Relaxed structures: Na2ScCrO4

One point defect at a time was put into Na2ScCrO4: O vacancy (6-fold site); O vacancy (3-fold site). The perfect cell has 32 atoms. Its lattice was held, and the atoms relaxed.

Na2ScCrO4 (P2/m), spin-polarized, relaxed in HSE06:
{"group": "P2/m", "cell": {"a": 5.283, "b": 3.073, "c": 5.661, "beta": 108.31}, "sites": [["Cr", "1g", 0.5, 0, 0.5], ["Na", "1a", 0, 0, 0], ["Na", "1e", 0.5, 0.5, 0], ["O", "2m", 0.2431, 0, 0.7021], ["O", "2n", 0.2778, 0.5, 0.3021], ["Sc", "1f", 0, 0.5, 0.5]]}

A neutral O vacancy (6-fold site) in Na2ScCrO4 (P2/m), 32-atom cell, spin-polarized, relaxed in HSE06:
31
Lattice="3.5039 0 5.3747 -5.2828 6.1461 -0.0002 -5.2828 -6.1461 -0.0002" pbc="T T T"
Na -2.63 -1.564 0.007
Na -7.927 -1.522 0.007
Na -5.302 0 0.015
Na -0.006 0 0.001
Na -7.927 1.522 0.007
Na -2.63 1.564 0.007
O -6.967 0 1.536
O -4.386 -4.596 1.633
O -1.823 -3.083 1.591
O -4.336 -1.543 1.637
O -1.8 0 1.619
O -4.336 1.543 1.637
O -1.823 3.083 1.591
O -4.386 4.596 1.633
Sc -0.918 -1.589 2.642
Sc -0.918 1.589 2.642
Cr -3.541 -3.079 2.698
Sc -6.18 -1.51 2.679
Cr -3.527 0 2.697
Cr 1.713 0 2.702
Sc -6.18 1.51 2.679
Cr -3.541 3.079 2.698
O -2.705 -4.592 3.765
O -5.254 -3.088 3.774
O -2.701 -1.536 3.754
O -5.245 0 3.786
O -2.701 1.536 3.754
O -5.254 3.088 3.774
O -2.705 4.592 3.765
Na -1.767 -3.055 5.363
Na -1.767 3.055 5.363

A neutral O vacancy (6-fold site) in Na2ScCrO4 (P2/m), 32-atom cell, spin-polarized, relaxed in PBEsol:
31
Lattice="3.4692 0 5.3618 -5.2411 6.1347 0.0068 -5.2411 -6.1347 0.0068" pbc="T T T"
Na -7.865 -1.523 0.014
Na -5.256 0 0.021
Na -0.007 0 0.004
Na -7.865 1.523 0.014
O -6.945 0 1.547
O -4.334 -4.601 1.639
O -1.807 -3.076 1.579
O -4.298 -1.54 1.637
O -1.791 0 1.613
O -4.298 1.54 1.637
O -1.807 3.076 1.579
O -4.334 4.601 1.639
Sc -0.911 -1.581 2.645
Sc -0.911 1.581 2.645
Cr -3.51 -3.071 2.696
Sc -6.135 -1.509 2.683
Cr -3.503 0 2.698
Cr 1.699 0 2.696
Sc -6.135 1.509 2.683
Cr -3.51 3.071 2.696
O -2.699 -4.595 3.763
O -5.215 -3.078 3.782
O -2.691 -1.532 3.76
O -5.21 0 3.794
O -2.691 1.532 3.76
O -5.215 3.078 3.782
O -2.699 4.595 3.763
Na -1.76 -3.054 5.36
Na 0.855 -1.546 5.364
Na 0.855 1.546 5.364
Na -1.76 3.054 5.36

A neutral O vacancy (6-fold site) in Na2ScCrO4 (P2/m), 32-atom cell, spin-polarized, relaxed in r2SCAN:
31
Lattice="3.5008 0 5.3558 -5.2809 6.1523 0.0017 -5.2809 -6.1523 0.0017" pbc="T T T"
Na -2.629 -1.561 0.007
Na -7.925 -1.526 0.008
Na -5.305 0 0.018
Na -0.005 0 0.001
Na -7.925 1.526 0.008
Na -2.629 1.561 0.007
O -6.989 0 1.534
O -4.375 -4.607 1.618
O -1.819 -3.084 1.575
O -4.337 -1.543 1.62
O -1.801 0 1.601
O -4.337 1.543 1.62
O -1.819 3.084 1.575
O -4.375 4.607 1.618
Sc -0.912 -1.583 2.639
Sc -0.912 1.583 2.639
Cr -3.537 -3.08 2.689
Sc -6.179 -1.514 2.673
Cr -3.527 0 2.689
Cr 1.71 0 2.693
Sc -6.179 1.514 2.673
Cr -3.537 3.08 2.689
O -2.708 -4.602 3.762
O -5.252 -3.089 3.775
O -2.702 -1.537 3.755
O -5.246 0 3.785
O -2.702 1.537 3.755
O -5.252 3.089 3.775
O -2.708 4.602 3.762
Na -1.769 -3.06 5.349
Na -1.769 3.06 5.349

A neutral O vacancy (3-fold site) in Na2ScCrO4 (P2/m), 32-atom cell, spin-polarized, relaxed in HSE06:
31
Lattice="3.5039 0 5.3747 -5.2828 6.1461 -0.0002 -5.2828 -6.1461 -0.0002" pbc="T T T"
Na -7.929 -1.528 0.001
Na -2.647 -1.545 0.001
Na -5.276 0.003 0.014
Na -5.276 3.07 0.014
O -1.808 -3.075 1.599
O -4.35 -1.527 1.624
O -7.091 0.002 1.599
O -1.811 0.007 1.594
O -4.353 1.537 1.625
O -1.811 3.066 1.594
O -4.35 4.6 1.624
Cr -3.519 -6.135 2.701
Cr -3.519 -3.085 2.701
Sc -6.168 -1.544 2.681
Sc -0.885 -1.529 2.681
Cr -3.534 -0.006 2.689
Sc -6.169 1.537 2.681
Sc -0.944 1.537 2.724
Cr -3.534 3.079 2.689
O -2.72 -4.61 3.736
O -5.244 -3.095 3.757
O -2.688 -1.49 3.771
O -5.251 -0.004 3.774
O 0.038 0.022 3.757
O -2.713 1.537 3.763
O -5.251 3.077 3.774
O -2.688 4.563 3.771
Na -1.804 -3.023 5.348
Na -1.804 6.096 5.348
Na -4.411 1.537 5.368
Na 0.866 1.537 5.372

A neutral O vacancy (3-fold site) in Na2ScCrO4 (P2/m), 32-atom cell, spin-polarized, relaxed in PBEsol:
31
Lattice="3.4692 0 5.3618 -5.2411 6.1347 0.0068 -5.2411 -6.1347 0.0068" pbc="T T T"
Na -5.232 0.005 0.022
Na -5.232 3.063 0.022
O -1.8 -3.071 1.59
O -4.307 -1.523 1.626
O -7.041 0.003 1.597
O -1.797 0.006 1.58
O -4.312 1.534 1.624
O -1.797 3.061 1.58
O -4.307 4.59 1.626
Cr -3.496 -6.118 2.7
Cr -3.496 -3.084 2.7
Sc -6.123 -1.542 2.685
Sc -0.882 -1.526 2.678
Cr -3.508 -0.006 2.69
Sc -6.122 1.534 2.683
Sc -0.947 1.534 2.72
Cr -3.508 3.073 2.69
O -2.719 -4.601 3.729
O -5.203 -3.09 3.764
O -2.677 -1.481 3.773
O -5.215 -0.004 3.784
O 0.038 0.022 3.758
O -2.701 1.534 3.771
O -5.215 3.071 3.784
O -2.677 4.549 3.773
Na -1.794 -3.017 5.344
Na -1.794 6.085 5.344
Na -4.396 -1.525 5.371
Na 0.845 -1.542 5.364
Na -4.393 1.534 5.371
Na 0.851 1.534 5.361

A neutral O vacancy (3-fold site) in Na2ScCrO4 (P2/m), 32-atom cell, spin-polarized, relaxed in r2SCAN:
31
Lattice="3.5008 0 5.3558 -5.2809 6.1523 0.0017 -5.2809 -6.1523 0.0017" pbc="T T T"
Na -7.926 -1.53 0.002
Na -2.645 -1.546 0
Na -5.272 0.005 0.016
Na -5.272 3.071 0.016
O -1.809 -3.079 1.582
O -4.348 -1.529 1.609
O -7.09 0.003 1.584
O -1.808 0.007 1.575
O -4.351 1.538 1.609
O -1.808 3.069 1.575
O -4.348 4.605 1.609
Cr -3.522 -6.136 2.69
Cr -3.522 -3.093 2.69
Sc -6.168 -1.545 2.675
Sc -0.887 -1.531 2.673
Cr -3.533 -0.007 2.681
Sc -6.168 1.538 2.674
Sc -0.943 1.538 2.716
Cr -3.533 3.083 2.681
O -2.722 -4.614 3.738
O -5.244 -3.097 3.76
O -2.688 -1.488 3.77
O -5.252 -0.004 3.776
O 0.037 0.021 3.758
O -2.711 1.538 3.764
O -5.252 3.08 3.776
O -2.688 4.564 3.77
Na -1.808 -3.02 5.328
Na -1.808 6.097 5.328
Na -4.408 1.538 5.351
Na 0.863 1.538 5.354
